Relaxed structures: MgZnAl4O8

In MgZnAl4O8, one O atom in 16 (next to 2 Al, 1 Mg and 1 Zn) was replaced by N, F or S. All runs used one cell of 28 atoms, in which the atoms and the lattice relaxed.

MgZnAl4O8 (R3m), relaxed in r2SCAN (VASP):
{"group": "R3m", "cell": {"a": 5.702, "c": 14.137}, "sites": [["Al", "3a", 0, 0, 0.38], ["Al", "9b", 0.0085, 0.5042, 0.5008], ["Mg", "3a", 0, 0, 0.6224], ["O", "3a", 0, 0, 0.2462], ["O", "3a", 0, 0, 0.76], ["O", "9b", 0.0102, 0.5051, 0.7593], ["O", "9b", 0.1786, 0.3573, 0.5709], ["Zn", "3a", 0, 0, 0.9984]]}

MgZnAl4O8 (R3m), relaxed in PBEsol (Quantum ESPRESSO):
{"group": "R3m", "cell": {"a": 5.721, "c": 14.17}, "sites": [["Al", "3a", 0, 0, 0.38], ["Al", "9b", 0.0085, 0.5043, 0.5008], ["Mg", "3a", 0, 0, 0.6224], ["O", "3a", 0, 0, 0.2461], ["O", "3a", 0, 0, 0.76], ["O", "9b", 0.0107, 0.5054, 0.7591], ["O", "9b", 0.1786, 0.3573, 0.5712], ["Zn", "3a", 0, 0, 0.9982]]}

N substituting for O (next to 2 Al, 1 Mg and 1 Zn) in MgZnAl4O8 (R3m), 1 in 16, spin-polarized, relaxed in r2SCAN (VASP):
28
Lattice="2.8507 4.9483 0.0195 2.86 -4.9537 0 -2.8891 1.6345 -9.4459" pbc="T T T"
Zn 2.821 1.629 -9.404
Mg -0.028 -0.016 -8.808
O -0.033 3.284 -8.191
O -0.028 -1.786 -8.088
O -1.561 0.869 -8.088
O 1.497 0.864 -8.079
Al 1.358 -2.518 -7.091
Al 2.82 0.02 -7.088
Al 1.428 2.432 -7.088
O 2.809 1.622 -6.058
O 1.441 -0.871 -6.022
O -0.034 1.684 -6.022
O 1.343 4.078 -6.003
Al -0.032 -0.019 -5.347
Zn 2.83 -1.669 -4.69
Mg 2.807 1.621 -4.135
O 0 0 -3.467
N 1.515 -2.428 -3.373
O 2.86 -0.134 -3.371
O 1.313 2.544 -3.371
Al 2.87 -3.256 -2.357
Al 1.475 -0.84 -2.357
Al 4.261 -0.842 -2.363
O 2.895 -1.631 -1.296
O 1.391 0.803 -1.306
O 4.327 0.802 -1.286
O 2.858 3.346 -1.286
Al 2.857 1.65 -0.644

N substituting for O (next to 2 Al, 1 Mg and 1 Zn) in MgZnAl4O8 (R3m), 1 in 16, spin-polarized, relaxed in PBEsol (Quantum ESPRESSO):
28
Lattice="2.8571 4.9641 0.0251 2.8705 -4.9718 0 -2.9076 1.6358 -9.466" pbc="T T T"
Zn 2.822 1.629 -9.416
Mg -0.039 -0.023 -8.827
O -0.045 3.289 -8.204
O -0.038 -1.798 -8.107
O -1.576 0.866 -8.107
O 1.492 0.861 -8.098
Al 1.353 -2.534 -7.104
Al 2.816 0.013 -7.098
Al 1.419 2.432 -7.098
O 2.805 1.619 -6.065
O 1.436 -0.882 -6.033
O -0.046 1.684 -6.033
O 1.327 4.081 -6.001
Al -0.042 -0.024 -5.353
Zn 2.828 -1.682 -4.689
Mg 2.828 1.633 -4.136
O 0 0 -3.472
N 1.536 -2.428 -3.395
O 2.874 -0.131 -3.379
O 1.323 2.555 -3.379
Al 2.876 -3.267 -2.365
Al 1.479 -0.848 -2.365
Al 4.275 -0.846 -2.363
O 2.904 -1.638 -1.297
O 1.391 0.803 -1.306
O 4.342 0.801 -1.28
O 2.864 3.359 -1.28
Al 2.863 1.653 -0.643

F substituting for O (next to 2 Al, 1 Mg and 1 Zn) in MgZnAl4O8 (R3m), 1 in 16, relaxed in r2SCAN (VASP):
28
Lattice="2.8493 4.9651 -0.0131 2.8752 -4.98 0 -2.8446 1.6777 -9.5733" pbc="T T T"
Zn 2.861 1.652 -9.539
Mg 0.011 0.007 -8.943
O 0.028 3.336 -8.314
O 0.036 -1.769 -8.205
O -1.514 0.915 -8.205
O 1.547 0.893 -8.207
Al 1.431 -2.494 -7.199
Al 2.889 0.048 -7.224
Al 1.487 2.478 -7.224
O 2.882 1.664 -6.166
O 1.42 4.14 -6.172
O 1.522 -0.848 -6.129
O 0.027 1.742 -6.129
Al 0.037 0.022 -5.481
Zn 0.101 3.378 -4.844
Mg 2.74 1.582 -4.23
O 0.01 0.006 -3.462
F 1.447 -2.485 -3.393
O 2.822 -0.173 -3.411
O 1.261 2.531 -3.411
Al 4.266 -0.857 -2.42
Al 1.464 -0.773 -2.32
Al 0.063 1.655 -2.32
O 2.83 -1.686 -1.382
O 4.342 0.807 -1.372
O 2.87 3.357 -1.372
O 1.42 0.82 -1.298
Al 2.897 1.673 -0.63

F substituting for O (next to 2 Al, 1 Mg and 1 Zn) in MgZnAl4O8 (R3m), 1 in 16, relaxed in PBEsol (Quantum ESPRESSO):
28
Lattice="2.862 4.9846 -0.0133 2.8858 -4.9983 0 -2.8554 1.6836 -9.5887" pbc="T T T"
Zn 2.873 1.659 -9.555
Mg 0.011 0.006 -8.959
O 0.029 3.349 -8.322
O 0.036 -1.776 -8.222
O -1.52 0.92 -8.222
O 1.553 0.897 -8.223
Al 1.437 -2.503 -7.21
Al 2.901 0.05 -7.235
Al 1.494 2.488 -7.235
O 2.895 1.671 -6.174
O 1.428 4.157 -6.177
O 1.531 -0.853 -6.129
O 0.027 1.752 -6.129
Al 0.039 0.023 -5.483
Zn 0.109 3.395 -4.853
Mg 2.751 1.588 -4.238
O 0.008 0.005 -3.477
F 1.451 -2.494 -3.406
O 2.833 -0.175 -3.424
O 1.265 2.541 -3.424
Al 4.282 -0.86 -2.423
Al 1.469 -0.777 -2.325
Al 0.062 1.661 -2.325
O 2.84 -1.692 -1.385
O 4.362 0.808 -1.374
O 2.88 3.374 -1.374
O 1.425 0.822 -1.298
Al 2.91 1.68 -0.629

S substituting for O (next to 2 Al, 1 Mg and 1 Zn) in MgZnAl4O8 (R3m), 1 in 16, relaxed in r2SCAN (VASP):
28
Lattice="2.8981 5.0124 0.0108 2.8918 -5.0088 0 -2.9119 1.658 -9.5499" pbc="T T T"
Zn -2.871 1.682 -9.492
Mg -0.01 -0.006 -8.869
O 0.024 3.353 -8.299
O 0.001 -1.797 -8.159
O -1.556 0.899 -8.159
O 1.552 0.896 -8.234
Al 2.861 0.036 -7.227
Al 1.462 2.459 -7.227
Al 1.382 -2.541 -7.127
O 1.483 -0.815 -6.153
O 2.829 1.633 -6.182
O 0.035 1.692 -6.153
O 1.398 4.146 -6.093
Al -0.028 -0.016 -5.446
Zn 0.108 3.402 -4.766
Mg 2.402 1.387 -4.31
S 1.359 -2.554 -3.654
O 0.099 0.057 -3.489
O 2.924 -0.147 -3.313
O 1.335 2.605 -3.313
Al 1.519 -0.787 -2.296
Al 4.334 -0.837 -2.339
Al 0.078 1.709 -2.296
O 2.898 -1.666 -1.286
O 1.459 0.842 -1.271
O 4.436 0.811 -1.258
O 2.92 3.436 -1.258
Al 2.956 1.707 -0.655

S substituting for O (next to 2 Al, 1 Mg and 1 Zn) in MgZnAl4O8 (R3m), 1 in 16, relaxed in PBEsol (Quantum ESPRESSO):
28
Lattice="2.9052 5.0264 0.0117 2.9004 -5.0237 0 -2.9214 1.6624 -9.5672" pbc="T T T"
Zn -2.881 1.686 -9.507
Mg -0.012 -0.007 -8.885
O 1.555 0.898 -8.253
O 0.021 3.361 -8.313
O 0.001 -1.803 -8.176
O -1.561 0.902 -8.176
Al 2.867 0.035 -7.24
Al 1.464 2.465 -7.24
Al 1.386 -2.549 -7.137
O 1.485 -0.818 -6.161
O 2.837 1.638 -6.191
O 0.034 1.695 -6.161
O 1.394 4.154 -6.102
Al -0.033 -0.019 -5.451
Zn 0.108 3.411 -4.772
Mg 2.398 1.385 -4.322
S 1.36 -2.564 -3.668
O 0.098 0.056 -3.494
O 2.934 -0.146 -3.321
O 1.34 2.614 -3.321
Al 1.525 -0.792 -2.3
Al 4.351 -0.837 -2.345
Al 0.077 1.716 -2.3
O 2.908 -1.67 -1.288
O 1.462 0.844 -1.271
O 4.452 0.812 -1.258
O 2.93 3.449 -1.258
Al 2.966 1.712 -0.657
